Relaxed structures: CaGe2O5

Biaxial strain was applied to CaGe2O5 in the (100) plane. Positive strain is tensile. The atoms and the rest of the lattice relaxed, so that the only stress is the imposed one.

CaGe2O5 (P-1), -2% biaxial strain in the (100) plane, relaxed in HSE06:
{"group": "P-1", "cell": {"a": 5.409, "b": 5.492, "c": 6.766, "alpha": 102.15, "beta": 104.82, "gamma": 106.32}, "sites": [["Ca", "2i", 0.3237, 0.6631, 0.7604], ["Ge", "1a", 0, 0, 0], ["Ge", "1b", 0, 0, 0.5], ["Ge", "2i", 0.3175, 0.6868, 0.2544], ["O", "2i", 0.0776, 0.9374, 0.7559], ["O", "2i", 0.1055, 0.6986, 0.4077], ["O", "2i", 0.2375, 0.3764, 0.069], ["O", "2i", 0.3154, 0.9174, 0.113], ["O", "2i", 0.3586, 0.2548, 0.5727]]}

CaGe2O5 (P-1), -2% biaxial strain in the (100) plane, relaxed in PBEsol:
{"group": "P-1", "cell": {"a": 5.438, "b": 5.465, "c": 6.752, "alpha": 101.21, "beta": 105.42, "gamma": 106.7}, "sites": [["Ca", "2i", 0.3209, 0.6571, 0.7696], ["Ge", "1a", 0, 0, 0], ["Ge", "1b", 0, 0, 0.5], ["Ge", "2i", 0.3195, 0.6878, 0.2589], ["O", "2i", 0.0835, 0.9363, 0.7586], ["O", "2i", 0.1097, 0.698, 0.414], ["O", "2i", 0.2348, 0.3821, 0.0616], ["O", "2i", 0.3221, 0.9281, 0.1199], ["O", "2i", 0.3549, 0.2639, 0.5705]]}

CaGe2O5 (P-1), -2% biaxial strain in the (100) plane, relaxed in r2SCAN:
{"group": "P-1", "cell": {"a": 5.426, "b": 5.469, "c": 6.744, "alpha": 101.36, "beta": 105.21, "gamma": 106.61}, "sites": [["Ca", "2i", 0.3214, 0.6586, 0.7676], ["Ge", "1a", 0, 0, 0], ["Ge", "1b", 0, 0, 0.5], ["Ge", "2i", 0.3194, 0.6879, 0.2583], ["O", "2i", 0.0812, 0.9386, 0.7581], ["O", "2i", 0.1092, 0.6995, 0.4122], ["O", "2i", 0.2347, 0.3812, 0.0651], ["O", "2i", 0.319, 0.9246, 0.1185], ["O", "2i", 0.356, 0.2597, 0.5711]]}

CaGe2O5 (P-1), -2% biaxial strain in the (100) plane, relaxed in r2SCAN+D3(BJ)-ATM:
{"group": "P-1", "cell": {"a": 5.42, "b": 5.449, "c": 6.724, "alpha": 101.08, "beta": 105.33, "gamma": 106.74}, "sites": [["Ca", "2i", 0.3208, 0.6573, 0.7698], ["Ge", "1a", 0, 0, 0], ["Ge", "1b", 0, 0, 0.5], ["Ge", "2i", 0.32, 0.6881, 0.2596], ["O", "2i", 0.0826, 0.9392, 0.7589], ["O", "2i", 0.1101, 0.6996, 0.4136], ["O", "2i", 0.2338, 0.3827, 0.0639], ["O", "2i", 0.3202, 0.927, 0.1204], ["O", "2i", 0.3553, 0.2614, 0.5701]]}

CaGe2O5 (P-1), -2% biaxial strain in the (100) plane, relaxed in HISS:
{"group": "P-1", "cell": {"a": 5.378, "b": 5.465, "c": 6.727, "alpha": 102.15, "beta": 104.73, "gamma": 106.39}, "sites": [["Ca", "2i", 0.324, 0.6639, 0.7595], ["Ge", "1a", 0, 0, 0], ["Ge", "1b", 0, 0, 0.5], ["Ge", "2i", 0.3172, 0.6865, 0.2542], ["O", "2i", 0.0764, 0.9386, 0.7557], ["O", "2i", 0.1049, 0.6992, 0.4066], ["O", "2i", 0.2366, 0.3759, 0.0705], ["O", "2i", 0.314, 0.9161, 0.1127], ["O", "2i", 0.3593, 0.2528, 0.5729]]}

CaGe2O5 (P-1), -1% biaxial strain in the (100) plane, relaxed in HSE06:
{"group": "P-1", "cell": {"a": 5.464, "b": 5.47, "c": 6.836, "alpha": 102.47, "beta": 104.82, "gamma": 106.36}, "sites": [["Ca", "2i", 0.3226, 0.6646, 0.7614], ["Ge", "1a", 0, 0, 0], ["Ge", "1b", 0, 0, 0.5], ["Ge", "2i", 0.3177, 0.6871, 0.2545], ["O", "2i", 0.0723, 0.9346, 0.7541], ["O", "2i", 0.108, 0.699, 0.4073], ["O", "2i", 0.2377, 0.3743, 0.0696], ["O", "2i", 0.3132, 0.9153, 0.1113], ["O", "2i", 0.3586, 0.2549, 0.5778]]}

CaGe2O5 (P-1), -1% biaxial strain in the (100) plane, relaxed in PBEsol:
{"group": "P-1", "cell": {"a": 5.439, "b": 5.493, "c": 6.821, "alpha": 105.42, "beta": 101.47, "gamma": 106.77}, "sites": [["Ca", "2i", 0.3419, 0.6805, 0.2291], ["Ge", "1a", 0, 0, 0], ["Ge", "1b", 0, 0, 0.5], ["Ge", "2i", 0.3117, 0.6804, 0.7412], ["O", "2i", 0.0676, 0.9228, 0.2435], ["O", "2i", 0.0731, 0.6798, 0.8818], ["O", "2i", 0.2643, 0.3554, 0.5761], ["O", "2i", 0.3015, 0.8877, 0.5863], ["O", "2i", 0.3807, 0.2345, 0.0614]]}

CaGe2O5 (P-1), -1% biaxial strain in the (100) plane, relaxed in r2SCAN:
{"group": "P-1", "cell": {"a": 5.444, "b": 5.481, "c": 6.813, "alpha": 105.21, "beta": 101.64, "gamma": 106.68}, "sites": [["Ca", "2i", 0.3402, 0.6798, 0.2314], ["Ge", "1a", 0, 0, 0], ["Ge", "1b", 0, 0, 0.5], ["Ge", "2i", 0.3117, 0.6806, 0.7419], ["O", "2i", 0.0651, 0.9248, 0.244], ["O", "2i", 0.0768, 0.6829, 0.8832], ["O", "2i", 0.2599, 0.3564, 0.5764], ["O", "2i", 0.3002, 0.8884, 0.5882], ["O", "2i", 0.3796, 0.2346, 0.0651]]}

CaGe2O5 (P-1), -1% biaxial strain in the (100) plane, relaxed in r2SCAN+D3(BJ)-ATM:
{"group": "P-1", "cell": {"a": 5.423, "b": 5.475, "c": 6.793, "alpha": 105.33, "beta": 101.35, "gamma": 106.82}, "sites": [["Ca", "2i", 0.3417, 0.6805, 0.2291], ["Ge", "1a", 0, 0, 0], ["Ge", "1b", 0, 0, 0.5], ["Ge", "2i", 0.3114, 0.68, 0.7406], ["O", "2i", 0.0646, 0.9235, 0.2432], ["O", "2i", 0.0742, 0.6817, 0.8813], ["O", "2i", 0.2617, 0.3557, 0.5756], ["O", "2i", 0.3, 0.8874, 0.5868], ["O", "2i", 0.3812, 0.2336, 0.0637]]}

CaGe2O5 (P-1), -1% biaxial strain in the (100) plane, relaxed in HISS:
{"group": "P-1", "cell": {"a": 5.433, "b": 5.443, "c": 6.796, "alpha": 102.48, "beta": 104.73, "gamma": 106.41}, "sites": [["Ca", "2i", 0.3229, 0.6652, 0.7601], ["Ge", "1a", 0, 0, 0], ["Ge", "1b", 0, 0, 0.5], ["Ge", "2i", 0.3172, 0.6867, 0.254], ["O", "2i", 0.0706, 0.9354, 0.7537], ["O", "2i", 0.1073, 0.6995, 0.4061], ["O", "2i", 0.2368, 0.3736, 0.0711], ["O", "2i", 0.3117, 0.9139, 0.1109], ["O", "2i", 0.3595, 0.2527, 0.5781]]}

CaGe2O5 (P-1), +1% biaxial strain in the (100) plane, relaxed in HSE06:
{"group": "P-1", "cell": {"a": 5.435, "b": 5.575, "c": 6.974, "alpha": 104.82, "beta": 103.18, "gamma": 106.37}, "sites": [["Ca", "2i", 0.3314, 0.6789, 0.2384], ["Ge", "1a", 0, 0, 0], ["Ge", "1b", 0, 0, 0.5], ["Ge", "2i", 0.3128, 0.6825, 0.7454], ["O", "2i", 0.0698, 0.9362, 0.2495], ["O", "2i", 0.0903, 0.6918, 0.8921], ["O", "2i", 0.2545, 0.3597, 0.5862], ["O", "2i", 0.3009, 0.889, 0.5944], ["O", "2i", 0.3692, 0.2387, 0.0725]]}

CaGe2O5 (P-1), +1% biaxial strain in the (100) plane, relaxed in PBEsol:
{"group": "P-1", "cell": {"a": 5.394, "b": 5.604, "c": 6.959, "alpha": 105.42, "beta": 101.96, "gamma": 106.95}, "sites": [["Ca", "2i", 0.3394, 0.6833, 0.2269], ["Ge", "1a", 0, 0, 0], ["Ge", "1b", 0, 0, 0.5], ["Ge", "2i", 0.3105, 0.6803, 0.7412], ["O", "2i", 0.0735, 0.9328, 0.2472], ["O", "2i", 0.0751, 0.6833, 0.8843], ["O", "2i", 0.265, 0.3567, 0.5858], ["O", "2i", 0.3006, 0.8839, 0.5874], ["O", "2i", 0.3782, 0.2333, 0.0615]]}

CaGe2O5 (P-1), +1% biaxial strain in the (100) plane, relaxed in r2SCAN:
{"group": "P-1", "cell": {"a": 5.402, "b": 5.592, "c": 6.95, "alpha": 105.21, "beta": 102.19, "gamma": 106.82}, "sites": [["Ca", "2i", 0.3375, 0.682, 0.2297], ["Ge", "1a", 0, 0, 0], ["Ge", "1b", 0, 0, 0.5], ["Ge", "2i", 0.3109, 0.6807, 0.7419], ["O", "2i", 0.0705, 0.9343, 0.2475], ["O", "2i", 0.0798, 0.6869, 0.8859], ["O", "2i", 0.2601, 0.3577, 0.5857], ["O", "2i", 0.2997, 0.885, 0.5895], ["O", "2i", 0.3764, 0.2339, 0.0658]]}

CaGe2O5 (P-1), +1% biaxial strain in the (100) plane, relaxed in r2SCAN+D3(BJ)-ATM:
{"group": "P-1", "cell": {"a": 5.378, "b": 5.585, "c": 6.93, "alpha": 105.33, "beta": 101.86, "gamma": 106.99}, "sites": [["Ca", "2i", 0.3393, 0.683, 0.227], ["Ge", "1a", 0, 0, 0], ["Ge", "1b", 0, 0, 0.5], ["Ge", "2i", 0.3104, 0.68, 0.7406], ["O", "2i", 0.0704, 0.9334, 0.2468], ["O", "2i", 0.0764, 0.6853, 0.8839], ["O", "2i", 0.262, 0.3571, 0.5851], ["O", "2i", 0.2994, 0.8838, 0.5879], ["O", "2i", 0.3786, 0.2325, 0.0639]]}

CaGe2O5 (P-1), +1% biaxial strain in the (100) plane, relaxed in HISS:
{"group": "P-1", "cell": {"a": 5.407, "b": 5.543, "c": 6.934, "alpha": 104.73, "beta": 103.19, "gamma": 106.42}, "sites": [["Ca", "2i", 0.331, 0.6788, 0.2392], ["Ge", "1a", 0, 0, 0], ["Ge", "1b", 0, 0, 0.5], ["Ge", "2i", 0.3128, 0.6826, 0.7456], ["O", "2i", 0.0683, 0.9375, 0.2496], ["O", "2i", 0.0915, 0.6932, 0.8923], ["O", "2i", 0.2521, 0.3601, 0.5866], ["O", "2i", 0.3, 0.8894, 0.5953], ["O", "2i", 0.3689, 0.2377, 0.074]]}

CaGe2O5 (P-1), +2% biaxial strain in the (100) plane, relaxed in HSE06:
{"group": "P-1", "cell": {"a": 5.421, "b": 5.63, "c": 7.043, "alpha": 104.83, "beta": 103.56, "gamma": 106.36}, "sites": [["Ca", "2i", 0.3291, 0.6794, 0.2387], ["Ge", "1a", 0, 0, 0], ["Ge", "1b", 0, 0, 0.5], ["Ge", "2i", 0.3127, 0.6826, 0.7454], ["O", "2i", 0.0712, 0.9394, 0.2511], ["O", "2i", 0.0936, 0.6944, 0.8937], ["O", "2i", 0.254, 0.3606, 0.5899], ["O", "2i", 0.3009, 0.8883, 0.5956], ["O", "2i", 0.3665, 0.2392, 0.0744]]}

CaGe2O5 (P-1), +2% biaxial strain in the (100) plane, relaxed in PBEsol:
{"group": "P-1", "cell": {"a": 5.375, "b": 5.66, "c": 7.028, "alpha": 105.42, "beta": 102.2, "gamma": 107.04}, "sites": [["Ca", "2i", 0.338, 0.6846, 0.2261], ["Ge", "1a", 0, 0, 0], ["Ge", "1b", 0, 0, 0.5], ["Ge", "2i", 0.3099, 0.6803, 0.7411], ["O", "2i", 0.0758, 0.9368, 0.2488], ["O", "2i", 0.0761, 0.685, 0.8852], ["O", "2i", 0.2652, 0.3576, 0.5901], ["O", "2i", 0.3004, 0.8826, 0.5883], ["O", "2i", 0.377, 0.2325, 0.0617]]}

CaGe2O5 (P-1), +2% biaxial strain in the (100) plane, relaxed in r2SCAN:
{"group": "P-1", "cell": {"a": 5.384, "b": 5.647, "c": 7.019, "alpha": 105.21, "beta": 102.47, "gamma": 106.89}, "sites": [["Ca", "2i", 0.3359, 0.683, 0.2292], ["Ge", "1a", 0, 0, 0], ["Ge", "1b", 0, 0, 0.5], ["Ge", "2i", 0.3104, 0.6808, 0.7418], ["O", "2i", 0.0725, 0.9379, 0.2491], ["O", "2i", 0.0813, 0.6887, 0.887], ["O", "2i", 0.2601, 0.3587, 0.5897], ["O", "2i", 0.2996, 0.8839, 0.5905], ["O", "2i", 0.3747, 0.2333, 0.0664]]}

CaGe2O5 (P-1), +2% biaxial strain in the (100) plane, relaxed in r2SCAN+D3(BJ)-ATM:
{"group": "P-1", "cell": {"a": 5.358, "b": 5.641, "c": 6.999, "alpha": 105.33, "beta": 102.09, "gamma": 107.1}, "sites": [["Ca", "2i", 0.3381, 0.6844, 0.2261], ["Ge", "1a", 0, 0, 0], ["Ge", "1b", 0, 0, 0.5], ["Ge", "2i", 0.3097, 0.6801, 0.7405], ["O", "2i", 0.0727, 0.9374, 0.2484], ["O", "2i", 0.0772, 0.6869, 0.8847], ["O", "2i", 0.2623, 0.358, 0.5894], ["O", "2i", 0.2991, 0.8824, 0.5888], ["O", "2i", 0.3774, 0.2315, 0.064]]}

CaGe2O5 (P-1), +2% biaxial strain in the (100) plane, relaxed in HISS:
{"group": "P-1", "cell": {"a": 5.393, "b": 5.598, "c": 7.003, "alpha": 104.74, "beta": 103.56, "gamma": 106.42}, "sites": [["Ca", "2i", 0.3288, 0.6795, 0.2394], ["Ge", "1a", 0, 0, 0], ["Ge", "1b", 0, 0, 0.5], ["Ge", "2i", 0.3127, 0.6828, 0.7456], ["O", "2i", 0.0697, 0.9407, 0.2513], ["O", "2i", 0.0947, 0.6958, 0.8939], ["O", "2i", 0.2516, 0.361, 0.5903], ["O", "2i", 0.3001, 0.8885, 0.5964], ["O", "2i", 0.3661, 0.2382, 0.0758]]}

CaGe2O5 (P-1), +2% biaxial strain in the (100) plane, other dimensions held, relaxed in HSE06:
{"group": "P-1", "cell": {"a": 5.47, "b": 5.63, "c": 7.043, "alpha": 104.82, "beta": 103.02, "gamma": 106.65}, "sites": [["Ca", "2i", 0.3294, 0.6803, 0.239], ["Ge", "1a", 0, 0, 0], ["Ge", "1b", 0, 0, 0.5], ["Ge", "2i", 0.3137, 0.682, 0.7455], ["O", "2i", 0.0692, 0.9378, 0.25], ["O", "2i", 0.0937, 0.6945, 0.8933], ["O", "2i", 0.2557, 0.3593, 0.5905], ["O", "2i", 0.2987, 0.8859, 0.594], ["O", "2i", 0.3677, 0.2395, 0.0761]]}

CaGe2O5 (P-1), +2% biaxial strain in the (100) plane, other dimensions held, relaxed in PBEsol:
{"group": "P-1", "cell": {"a": 5.434, "b": 5.66, "c": 7.028, "alpha": 105.42, "beta": 101.92, "gamma": 107.15}, "sites": [["Ca", "2i", 0.337, 0.6843, 0.2288], ["Ge", "1a", 0, 0, 0], ["Ge", "1b", 0, 0, 0.5], ["Ge", "2i", 0.3113, 0.6804, 0.742], ["O", "2i", 0.0738, 0.9352, 0.2481], ["O", "2i", 0.0788, 0.6861, 0.8862], ["O", "2i", 0.2653, 0.3567, 0.5905], ["O", "2i", 0.2989, 0.8817, 0.588], ["O", "2i", 0.3763, 0.2339, 0.0647]]}

CaGe2O5 (P-1), +2% biaxial strain in the (100) plane, other dimensions held, relaxed in r2SCAN:
{"group": "P-1", "cell": {"a": 5.44, "b": 5.647, "c": 7.019, "alpha": 105.21, "beta": 102.11, "gamma": 107.04}, "sites": [["Ca", "2i", 0.3352, 0.683, 0.2313], ["Ge", "1a", 0, 0, 0], ["Ge", "1b", 0, 0, 0.5], ["Ge", "2i", 0.3116, 0.6807, 0.7425], ["O", "2i", 0.0705, 0.9364, 0.2484], ["O", "2i", 0.0833, 0.6896, 0.8877], ["O", "2i", 0.2605, 0.3578, 0.5901], ["O", "2i", 0.298, 0.8827, 0.5899], ["O", "2i", 0.3746, 0.2345, 0.0692]]}

CaGe2O5 (P-1), +2% biaxial strain in the (100) plane, other dimensions held, relaxed in r2SCAN+D3(BJ)-ATM:
{"group": "P-1", "cell": {"a": 5.418, "b": 5.641, "c": 6.999, "alpha": 105.33, "beta": 101.81, "gamma": 107.19}, "sites": [["Ca", "2i", 0.3372, 0.6841, 0.2286], ["Ge", "1a", 0, 0, 0], ["Ge", "1b", 0, 0, 0.5], ["Ge", "2i", 0.311, 0.6801, 0.7414], ["O", "2i", 0.0707, 0.9359, 0.2478], ["O", "2i", 0.0798, 0.688, 0.8857], ["O", "2i", 0.2623, 0.3572, 0.5897], ["O", "2i", 0.2976, 0.8816, 0.5885], ["O", "2i", 0.3769, 0.2329, 0.0669]]}

CaGe2O5 (P-1), +2% biaxial strain in the (100) plane, other dimensions held, relaxed in HISS:
{"group": "P-1", "cell": {"a": 5.442, "b": 5.598, "c": 7.002, "alpha": 104.73, "beta": 103.01, "gamma": 106.72}, "sites": [["Ca", "2i", 0.3291, 0.6803, 0.2396], ["Ge", "1a", 0, 0, 0], ["Ge", "1b", 0, 0, 0.5], ["Ge", "2i", 0.3136, 0.6821, 0.7456], ["O", "2i", 0.0675, 0.939, 0.25], ["O", "2i", 0.0948, 0.6959, 0.8934], ["O", "2i", 0.2533, 0.3597, 0.5909], ["O", "2i", 0.2978, 0.8861, 0.5948], ["O", "2i", 0.3675, 0.2383, 0.0776]]}
